Tetragonal HfTiSnSiO8 from first principles

HfTiSnSiO8 was derived from Hf2SnSiO8 (I-4m2; itself made from HfSiO4 by substitution) by replacing 50% of the Hf by Ti in an ordered pattern.

VASP relaxed the cell in PBEsol, with PBE PAW potentials (O, Si, Ti_sv, Sn_d, Hf_pv), a 520 eV cutoff, Gaussian smearing of 0.02 eV. That geometry also served for the hybrid HSE06 (our DFT code). A copy was also relaxed with PBE+U+D3(BJ)-ATM (our DFT code; an effective U of 3 eV on Ti d (orthogonalised atomic orbitals)).

Computing times, on virtual CPUs of a shared Intel Xeon (Granite Rapids) server
Method | k-points | One run
PBEsol (VASP) | 6×6×6 | not given
PBE+U+D3(BJ)-ATM (our DFT code) | 6×6×6 | 1.9 min on 1 CPU
r2SCAN (our DFT code) | 6×6×6 | 57 s on 1 CPU
HSE06 (our DFT code) | 3×3×3 | 64 s on 1 CPU
One run is the wall time to compute the 12-atom cell from scratch, at fixed geometry with those k-points, plus any analysis of its bands, orbitals and charges, which differs between methods.

A machine-learned potential finds that this structure, once disturbed, distorts and gains at least 17 meV per atom. In PBEsol, the conduction edge lies off the points of symmetry and was only roughly located, which at times puts the electron mass 10% or more off.

The crystal is tetragonal (I-4m2). Its primitive cell in fractional coordinates:
a, b, c = 5.606, 5.606, 5.606 Å; α, β, γ = 109.24°, 109.24°, 109.93°
O 0.3285 0.5155 0.1869
O 0.7407 0.0348 0.7059
O 0.3289 0.0348 0.2941
O 0.3285 0.1416 0.8131
O 0.4845 0.6715 0.8131
O 0.9652 0.2593 0.2941
O 0.9652 0.6711 0.7059
O 0.8584 0.6715 0.1869
Si 0.5 0.5 0
Sn 0.75 0.25 0.5
Ti 0 0 0
Hf 0.25 0.75 0.5

Method | Band gap (eV) | Formation energy (eV/atom) | Volume per atom (Å³) | Harmonic-mean electron mass (m_e)
PBEsol | 2.65 | −2.672 | 11.30 | 2.156
HSE06 | 4.23 | n/a | n/a | n/a
PBE+U+D3(BJ)-ATM | 2.68 | n/a | 11.54 | 0.890

In PBEsol the gap is indirect; the valence edge is mainly O p; the conduction edge is mainly Ti d.

At 0 K, PBEsol finds it unstable, with imaginary vibration at the zone centre (down to 168i cm⁻¹).